Crystal record: La2PtSi2 (C2/m)

The starting structure is a calculated one from the Alexandria database (agm003402815).

The geometry is from PBEsol (our DFT code, 420 eV cutoff) under symmetry constraints. Single-point runs followed with the hybrid HSE06 (our DFT code) and r2SCAN (VASP). Values from the machine-learned potential SevenNet-0 follow a separate relaxation.

Computing times, on virtual CPUs of a shared AMD EPYC server
Method | k-points | One run
PBEsol (our DFT code) | 8×8×3 | 72 s on 1 CPU
r2SCAN (VASP) | 8×8×3 | not given
TM (VASP) | 8×8×3 | not given
HSE03 (our DFT code) | 8×8×3 | 87 s on 6 CPUs
HSE06 (our DFT code) | 8×8×3 | 68 s on 6 CPUs
SevenNet-0 | n/a | under 1 s on 1 CPU
One run is the wall time to compute the 10-atom cell from scratch, at fixed geometry with those k-points, plus any analysis of its bands, orbitals and charges, which differs between methods.

HSE06 tends to make a metal's bands too wide and its moments too large, so a GGA is often nearer to measurement. The density of states is a broadened average over interpolated bands, and can be 20% or more from the value at the Fermi level itself.

The crystal is monoclinic (C2/m). Its primitive cell in extended XYZ format, in Å:
10
Lattice="5.5476 -2.1381 -0.0365 5.5476 2.1381 -0.0365 -5.2019 0 9.6135" pbc="T T T"
Si -4.367 0 8.769
Si 10.26 0 0.772
Si 2.414 0 3.678
Si 3.479 0 5.863
La -0.858 0 3.926
La 6.752 0 5.615
La -1.281 0 8.201
La 7.174 0 1.339
Pt 4.05 0 1.799
Pt 1.844 0 7.741

At 0 K, PBEsol finds no imaginary vibration at the zone centre.

Property | Method and value
Formation energy (eV/atom) | PBEsol gives −0.992, SevenNet-0 gives −1.017
Volume per atom (Å³) | PBEsol gives 22.72, SevenNet-0 gives 23.80
Bulk modulus (GPa) | PBEsol gives 81, SevenNet-0 gives 76
Density of states at E_F (states/eV per atom) | PBEsol gives 0.59, HSE06 gives 0.37, r2SCAN gives 0.48
Shear modulus (GPa) | PBEsol gives 41, SevenNet-0 gives 21
Debye temperature from elasticity (K) | PBEsol gives 271, SevenNet-0 gives 196
Highest phonon at Γ (cm⁻¹) | PBEsol gives 404, SevenNet-0 gives 397

It has no band gap in PBEsol. It has none in HSE03 or HSE06 either.